Relaxed structures: Sc4Ru3Fe

Films of Sc4Ru3Fe with (100) faces were cut to different thicknesses. Each has the bulk's composition, and bare surfaces. Indices refer to the conventional cell of the ordered crystal (I4/mmm). On the cubic axes of the simpler crystal in which Fe and Ru aren't told apart, (100) is of the type {110}. The in-plane lattice was held at the bulk's, and all atoms relaxed.

Sc4Ru3Fe (I4/mmm), spin-polarized, relaxed in PBEsol:
{"group": "I4/mmm", "cell": {"a": 4.466, "c": 12.606}, "sites": [["Fe", "2a", 0, 0, 0], ["Ru", "2b", 0, 0, 0.5], ["Ru", "4e", 0, 0, 0.2475], ["Sc", "8g", 0, 0.5, 0.1253]]}

The (100) surface of Sc4Ru3Fe (I4/mmm), 4.5 Å film, spin-polarized, relaxed in r2SCAN:
16
Lattice="12.5257 0 0 0 4.5942 0 0 0 15.233" pbc="T T F"
Sc 1.67 0 6.368
Sc 4.571 0 6.39
Sc 7.955 0 6.39
Sc 10.856 0 6.368
Ru 3.18 2.297 6.655
Ru 9.345 2.297 6.655
Fe 6.263 2.297 6.897
Ru 0 2.297 6.993
Ru 6.263 0 8.24
Fe 0 0 8.336
Ru 3.082 0 8.578
Ru 9.443 0 8.578
Sc 1.692 2.297 8.843
Sc 10.833 2.297 8.843
Sc 4.593 2.297 8.865
Sc 7.933 2.297 8.865

The (100) surface of Sc4Ru3Fe (I4/mmm), 4.5 Å film, spin-polarized, relaxed in PBEsol:
16
Lattice="12.6061 0 0 0 4.4663 0 0 0 15.233" pbc="T T F"
Sc 1.669 0 6.35
Sc 4.613 0 6.375
Sc 7.993 0 6.375
Sc 10.937 0 6.35
Ru 3.165 2.233 6.683
Ru 9.441 2.233 6.683
Ru 0 2.233 6.986
Fe 6.303 2.233 6.96
Ru 6.303 0 8.247
Fe 0 0 8.273
Ru 3.138 0 8.55
Ru 9.468 0 8.55
Sc 1.69 2.233 8.858
Sc 4.634 2.233 8.883
Sc 7.972 2.233 8.883
Sc 10.916 2.233 8.858

The (100) surface of Sc4Ru3Fe (I4/mmm), 6.7 Å film, spin-polarized, relaxed in r2SCAN:
24
Lattice="12.5257 0 0 0 4.5942 0 0 0 17.4659" pbc="T T F"
Sc 1.611 0 6.428
Sc 10.915 0 6.428
Fe 6.263 2.297 6.391
Sc 4.65 0 6.526
Sc 7.875 0 6.526
Ru 3.267 2.297 6.53
Ru 9.259 2.297 6.53
Ru 0 2.297 6.662
Fe 0 0 8.733
Ru 3.098 0 8.733
Ru 6.263 0 8.733
Ru 9.427 0 8.733
Sc 1.62 2.297 8.733
Sc 4.701 2.297 8.733
Sc 7.825 2.297 8.733
Sc 10.905 2.297 8.733
Ru 0 2.297 10.804
Sc 4.65 0 10.94
Sc 7.875 0 10.94
Ru 3.267 2.297 10.935
Ru 9.259 2.297 10.935
Sc 1.611 0 11.038
Sc 10.915 0 11.038
Fe 6.263 2.297 11.075

The (100) surface of Sc4Ru3Fe (I4/mmm), 6.7 Å film, spin-polarized, relaxed in PBEsol:
24
Lattice="12.6061 0 0 0 4.4663 0 0 0 17.4659" pbc="T T F"
Sc 1.604 0 6.447
Sc 11.002 0 6.447
Sc 4.693 0 6.501
Sc 7.913 0 6.501
Fe 6.303 2.233 6.537
Ru 3.218 2.233 6.579
Ru 9.388 2.233 6.579
Ru 0 2.233 6.668
Fe 0 0 8.733
Ru 3.127 0 8.733
Ru 6.303 0 8.733
Ru 9.479 0 8.733
Sc 1.606 2.233 8.733
Sc 4.729 2.233 8.733
Sc 7.877 2.233 8.733
Sc 11 2.233 8.733
Ru 0 2.233 10.798
Ru 3.218 2.233 10.887
Fe 6.303 2.233 10.929
Ru 9.388 2.233 10.887
Sc 1.604 0 11.019
Sc 4.693 0 10.965
Sc 7.913 0 10.965
Sc 11.002 0 11.019

The (100) surface of Sc4Ru3Fe (I4/mmm), 8.9 Å film, spin-polarized, relaxed in r2SCAN:
32
Lattice="12.5257 0 0 0 4.5942 0 0 0 19.6989" pbc="T T F"
Sc 1.66 0 6.352
Sc 10.866 0 6.352
Fe 6.263 2.297 6.391
Sc 4.673 0 6.542
Sc 7.853 0 6.542
Ru 3.283 2.297 6.53
Ru 9.242 2.297 6.53
Ru 0 2.297 6.709
Fe 0 0 8.454
Ru 3.106 0 8.678
Ru 6.263 0 8.693
Ru 9.42 0 8.678
Sc 1.623 2.297 8.727
Sc 10.903 2.297 8.727
Sc 4.708 2.297 8.764
Sc 7.818 2.297 8.764
Sc 1.555 0 10.935
Sc 10.971 0 10.935
Sc 4.64 0 10.971
Sc 7.885 0 10.971
Ru 0 2.297 11.006
Ru 3.157 2.297 11.021
Ru 9.369 2.297 11.021
Fe 6.263 2.297 11.245
Ru 6.263 0 12.99
Ru 2.979 0 13.168
Ru 9.546 0 13.168
Sc 1.59 2.297 13.157
Sc 10.936 2.297 13.157
Fe 0 0 13.308
Sc 4.603 2.297 13.347
Sc 7.923 2.297 13.347

The (100) surface of Sc4Ru3Fe (I4/mmm), 8.9 Å film, spin-polarized, relaxed in PBEsol:
32
Lattice="12.6061 0 0 0 4.4663 0 0 0 19.6989" pbc="T T F"
Sc 1.659 0 6.413
Sc 10.947 0 6.413
Sc 4.725 0 6.514
Sc 7.881 0 6.514
Fe 6.303 2.233 6.545
Ru 3.243 2.233 6.579
Ru 9.363 2.233 6.579
Ru 0 2.233 6.764
Fe 0 0 8.479
Ru 3.137 0 8.691
Ru 6.303 0 8.689
Ru 9.469 0 8.691
Sc 1.621 2.233 8.756
Sc 4.739 2.233 8.764
Sc 7.868 2.233 8.764
Sc 10.985 2.233 8.756
Sc 1.564 0 10.935
Sc 4.682 0 10.943
Sc 7.924 0 10.943
Sc 11.042 0 10.935
Ru 0 2.233 11.01
Ru 3.166 2.233 11.008
Ru 9.44 2.233 11.008
Fe 6.303 2.233 11.22
Ru 6.303 0 12.935
Ru 3.06 0 13.12
Ru 9.546 0 13.12
Fe 0 0 13.154
Sc 1.578 2.233 13.185
Sc 11.028 2.233 13.185
Sc 4.644 2.233 13.286
Sc 7.962 2.233 13.286

The (100) surface of Sc4Ru3Fe (I4/mmm), 11.2 Å film, spin-polarized, relaxed in r2SCAN:
40
Lattice="12.5257 0 0 0 4.5942 0 0 0 21.9318" pbc="T T F"
Fe 6.263 2.297 6.313
Sc 1.642 0 6.368
Sc 10.884 0 6.368
Sc 4.661 0 6.505
Sc 7.864 0 6.505
Ru 3.258 2.297 6.487
Ru 9.268 2.297 6.487
Ru 0 2.297 6.696
Fe 0 0 8.51
Ru 3.107 0 8.665
Ru 6.263 0 8.663
Ru 9.419 0 8.665
Sc 1.621 2.297 8.734
Sc 4.698 2.297 8.675
Sc 7.828 2.297 8.675
Sc 10.904 2.297 8.734
Sc 1.575 0 10.966
Sc 4.682 0 10.966
Sc 7.843 0 10.966
Sc 10.951 0 10.966
Ru 0 2.297 10.966
Ru 3.209 2.297 10.966
Fe 6.263 2.297 10.966
Ru 9.317 2.297 10.966
Sc 1.621 2.297 13.197
Sc 10.904 2.297 13.197
Ru 3.107 0 13.267
Ru 6.263 0 13.269
Ru 9.419 0 13.267
Sc 4.698 2.297 13.257
Sc 7.828 2.297 13.257
Fe 0 0 13.422
Ru 0 2.297 15.235
Sc 4.661 0 15.427
Sc 7.864 0 15.427
Ru 3.258 2.297 15.445
Ru 9.268 2.297 15.445
Sc 1.642 0 15.564
Sc 10.884 0 15.564
Fe 6.263 2.297 15.619

The (100) surface of Sc4Ru3Fe (I4/mmm), 11.2 Å film, spin-polarized, relaxed in PBEsol:
40
Lattice="12.6061 0 0 0 4.4663 0 0 0 21.9318" pbc="T T F"
Sc 1.622 0 6.47
Sc 4.688 0 6.506
Sc 7.918 0 6.506
Sc 10.984 0 6.47
Ru 3.222 2.233 6.578
Fe 6.303 2.233 6.647
Ru 9.384 2.233 6.578
Ru 0 2.233 6.737
Fe 0 0 8.576
Ru 6.303 0 8.648
Ru 3.131 0 8.702
Ru 9.475 0 8.702
Sc 1.605 2.233 8.763
Sc 4.714 2.233 8.773
Sc 7.892 2.233 8.773
Sc 11.001 2.233 8.763
Sc 1.568 0 10.966
Sc 4.739 0 10.966
Sc 7.867 0 10.966
Sc 11.038 0 10.966
Ru 0 2.233 10.966
Ru 3.168 2.233 10.966
Fe 6.303 2.233 10.966
Ru 9.438 2.233 10.966
Ru 3.131 0 13.229
Ru 9.475 0 13.229
Sc 1.605 2.233 13.169
Sc 4.714 2.233 13.159
Sc 7.892 2.233 13.159
Sc 11.001 2.233 13.169
Ru 6.303 0 13.284
Fe 0 0 13.356
Ru 0 2.233 15.195
Fe 6.303 2.233 15.285
Sc 4.688 0 15.426
Sc 7.918 0 15.426
Ru 3.222 2.233 15.354
Ru 9.384 2.233 15.354
Sc 1.622 0 15.462
Sc 10.984 0 15.462
